Relaxed structures: Ag2ZnSiSSe3

The Ag and Zn atoms of Ag2ZnSiSSe3 were arranged in different patterns on the sites that they share. All patterns used one cell of 16 atoms with 6 of these sites, and the atoms and the lattice relaxed.

Ag2ZnSiSSe3 (Cm), Cm order with 67% unlike pairs, relaxed in HSE06 (VASP):
{"group": "Cm", "cell": {"a": 7.738, "b": 7.851, "c": 7.282, "beta": 121.81}, "sites": [["Ag", "4b", 0.0001, 0.2341, 0.999], ["S", "2a", 0.1241, 0, 0.2831], ["Se", "2a", 0.1517, 0.5, 0.2636], ["Se", "4b", 0.1041, 0.2337, 0.7051], ["Si", "2a", 0.4994, 0.5, 0.4851], ["Zn", "2a", 0.4895, 0, 0.4856]]}

Ag2ZnSiSSe3 (Cm), Cm order with 67% unlike pairs, relaxed in PBEsol (VASP):
{"group": "Cm", "cell": {"a": 7.678, "b": 7.798, "c": 7.149, "beta": 122.22}, "sites": [["Ag", "4b", 0.4999, 0.2694, 0.0002], ["S", "2a", 0.1256, 0, 0.2787], ["Se", "2a", 0.1447, 0.5, 0.2549], ["Se", "4b", 0.1067, 0.237, 0.7112], ["Si", "2a", 0.4991, 0.5, 0.4852], ["Zn", "2a", 0.4903, 0, 0.4842]]}

Ag2ZnSiSSe3 (Cm), Cm order with 67% unlike pairs, relaxed in r2SCAN (VASP):
{"group": "Cm", "cell": {"a": 7.692, "b": 7.803, "c": 7.267, "beta": 121.7}, "sites": [["Ag", "4b", 0.4989, 0.2711, 0.9991], ["S", "2a", 0.1276, 0, 0.2847], ["Se", "2a", 0.1489, 0.5, 0.2597], ["Se", "4b", 0.1038, 0.2353, 0.7063], ["Si", "2a", 0.499, 0.5, 0.4849], ["Zn", "2a", 0.4921, 0, 0.4855]]}

Ag2ZnSiSSe3 (P1), relaxed in HSE06 (VASP):
16
Lattice="-0.0787 -4.1701 -5.3461 -0.0262 4.2101 -5.3722 8.3655 0.0516 0.0123" pbc="T T T"
Se 4.369 0.172 -9.39
S 8.003 -0.053 -9.335
Ag 1.949 0.071 -8.143
Si 6.256 0.076 -8.11
Se 2.131 -2.261 -6.813
Se 6.133 -1.778 -6.782
Se 6.34 1.955 -6.82
Se 1.976 2.386 -6.802
Zn 4.121 -1.995 -5.378
Zn -0.036 2.17 -5.397
Ag -0.049 -2.183 -5.321
Ag 4.16 2.032 -5.328
S 3.873 -0.099 -3.982
Se 0.239 0.126 -4.037
Si 2.125 0.03 -2.757
Ag 6.184 0.077 -2.778

Ag2ZnSiSSe3 (P1), relaxed in PBEsol (VASP):
16
Lattice="-0.0744 -4.1372 -5.3235 0.0333 4.1088 -5.2966 8.1919 0.1068 -0.036" pbc="T T T"
S 7.863 -0.132 -9.327
Se 4.22 0.062 -9.321
Ag 1.836 0.251 -8.152
Si 6.136 0.065 -8.052
Se 2.114 -2.143 -6.88
Se 6.263 2.034 -6.884
Se 6.121 -1.752 -6.643
Se 2.078 2.318 -6.612
Zn 4.045 -2.041 -5.402
Zn 8.195 2.136 -5.406
Ag 0.18 -2.286 -5.2
Ag 4.33 1.891 -5.204
S 3.788 -0.171 -3.999
Se 0.145 0.023 -3.993
Ag 5.953 0.319 -2.86
Si 2.061 0.026 -2.724

Ag2ZnSiSSe3 (Cm), Cm order with 50% unlike pairs, relaxed in HSE06 (VASP):
{"group": "Cm", "cell": {"a": 10.885, "b": 8.276, "c": 8.383, "beta": 90.68}, "sites": [["Ag", "2a", 0.257, 0, 0.7289], ["Ag", "2a", 0.2612, 0.5, 0.2527], ["Ag", "4b", 0.0009, 0.2613, 0.5019], ["S", "2a", 0.3605, 0, 0.4566], ["S", "2a", 0.382, 0.5, 0.9768], ["Se", "2a", 0.3675, 0.5, 0.5446], ["Se", "2a", 0.3806, 0, 0.023], ["Se", "4b", 0.134, 0.2245, 0.241], ["Se", "4b", 0.1354, 0.2763, 0.7669], ["Si", "2a", 0.2557, 0, 0.2465], ["Si", "2a", 0.2585, 0.5, 0.7689], ["Zn", "4b", 0.0054, 0.2437, 0.0013]]}

Ag2ZnSiSSe3 (Cm), Cm order with 50% unlike pairs, relaxed in PBEsol (VASP):
{"group": "Cm", "cell": {"a": 10.887, "b": 8.15, "c": 8.189, "beta": 90.63}, "sites": [["Ag", "2a", 0.2596, 0, 0.7381], ["Ag", "2a", 0.2636, 0.5, 0.2419], ["Ag", "4b", 0.4979, 0.237, 0.5022], ["S", "2a", 0.3608, 0, 0.4667], ["S", "2a", 0.3839, 0.5, 0.9785], ["Se", "2a", 0.3683, 0.5, 0.5339], ["Se", "2a", 0.3827, 0, 0.0213], ["Se", "4b", 0.1332, 0.2302, 0.2452], ["Se", "4b", 0.1344, 0.2713, 0.763], ["Si", "2a", 0.2549, 0, 0.2504], ["Si", "2a", 0.2579, 0.5, 0.765], ["Zn", "4b", 0.0058, 0.2428, 0.0018]]}

Ag2ZnSiSSe3 (Cm), Cm order with 50% unlike pairs, relaxed in r2SCAN (VASP):
{"group": "Cm", "cell": {"a": 10.837, "b": 8.24, "c": 8.353, "beta": 90.63}, "sites": [["Ag", "2a", 0.2591, 0, 0.7298], ["Ag", "2a", 0.2633, 0.5, 0.2499], ["Ag", "4b", 0.0006, 0.263, 0.5031], ["S", "2a", 0.36, 0, 0.4578], ["S", "2a", 0.3833, 0.5, 0.9774], ["Se", "2a", 0.3676, 0.5, 0.5424], ["Se", "2a", 0.3811, 0, 0.0219], ["Se", "4b", 0.1327, 0.2265, 0.2415], ["Se", "4b", 0.1349, 0.2746, 0.767], ["Si", "2a", 0.2546, 0, 0.2468], ["Si", "2a", 0.2584, 0.5, 0.7684], ["Zn", "4b", 0.0051, 0.2438, 0.0013]]}

Ag2ZnSiSSe3 (Cc), relaxed in PBEsol (VASP):
{"group": "Cc", "cell": {"a": 10.805, "b": 8.238, "c": 8.146, "beta": 90.61}, "sites": [["Ag", "4a", 0.0133, 0.265, 0.7465], ["Ag", "4a", 0.2451, 0.4794, 0.496], ["S", "4a", 0.1222, 0.2333, 0.4753], ["Se", "4a", 0.1309, 0.2464, 0.0304], ["Se", "4a", 0.3831, 0.0335, 0.754], ["Se", "4a", 0.3871, 0.493, 0.7485], ["Si", "4a", 0.0066, 0.2271, 0.2577], ["Zn", "4a", 0.2489, 0.0044, 0.5018]]}

Ag2ZnSiSSe3 (Cc), relaxed in r2SCAN (VASP):
{"group": "Cc", "cell": {"a": 10.75, "b": 8.364, "c": 8.266, "beta": 90.64}, "sites": [["Ag", "4a", 0.0134, 0.2674, 0.7517], ["Ag", "4a", 0.244, 0.4779, 0.4908], ["S", "4a", 0.1205, 0.2302, 0.4732], ["Se", "4a", 0.1326, 0.2448, 0.0366], ["Se", "4a", 0.3828, 0.0391, 0.7539], ["Se", "4a", 0.3883, 0.4907, 0.7447], ["Si", "4a", 0.0068, 0.2255, 0.2583], ["Zn", "4a", 0.2486, 0.0042, 0.5009]]}
